Computed properties of Ba3Zn2Sn4 (C2/m)

The starting structure is a calculated one from the Open Quantum Materials Database.

r2SCAN: meta-GGA DFT, gave the structure
HSE06: hybrid DFT, relaxed for itself
PBEsol: plane-wave DFT, relaxed for itself
SevenNet-l3i5: machine-learned potential, relaxed for itself

Computing times, on virtual CPUs of a shared AMD EPYC server
Method | k-points | One run
r2SCAN | 8×8×4 | 2.5 min on 1 CPU
PBEsol | 8×8×4 | 95 s on 1 CPU
HSE06 | 8×8×4 | 59 s on 12 CPUs
SevenNet-l3i5 | n/a | under 1 s on 1 CPU
One run is the wall time to compute the 9-atom cell from scratch, at fixed geometry with those k-points, plus any analysis of its bands, orbitals and charges, which differs between methods.

HSE06 tends to make a metal's bands too wide and its moments too large, so a GGA is often nearer to measurement. The density of states is a broadened average over interpolated bands, and can be 20% or more from the value at the Fermi level itself.

The crystal is monoclinic (C2/m). Its primitive cell in fractional coordinates:
a, b, c = 6.971, 6.971, 9.605 Å; α, β, γ = 95.57°, 95.57°, 39.58°
Zn 0.3831 0.3831 0.7082
Zn 0.6169 0.6169 0.2918
Sn 0.0636 0.0636 0.3839
Sn 0.9364 0.9364 0.6161
Sn 0.2941 0.2941 0.9434
Sn 0.7059 0.7059 0.0566
Ba 0 0 0
Ba 0.3402 0.3402 0.33
Ba 0.6598 0.6598 0.67

At 0 K, PBEsol finds no imaginary vibration at the zone centre, though SevenNet-l3i5 finds a vibration that is very soft or unstable.

Property | r2SCAN | HSE06 | PBEsol | SevenNet-l3i5
Formation energy (eV/atom) | −0.664 | −0.623 | −0.591 | −0.575
Volume per atom (Å³) | 32.87 | 32.96 | 31.50 | 33.59
Bulk modulus (GPa) | n/a | n/a | 40 | 27
Density of states at E_F (states/eV per atom) | 0.26 | 0.19 | 0.30 | n/a
Shear modulus (GPa) | n/a | n/a | 28 | 13
Debye temperature from elasticity (K) | n/a | n/a | 227 | 158
Highest phonon at Γ (cm⁻¹) | n/a | n/a | 206 | 164

It has no band gap in r2SCAN. It has none in HSE06 either.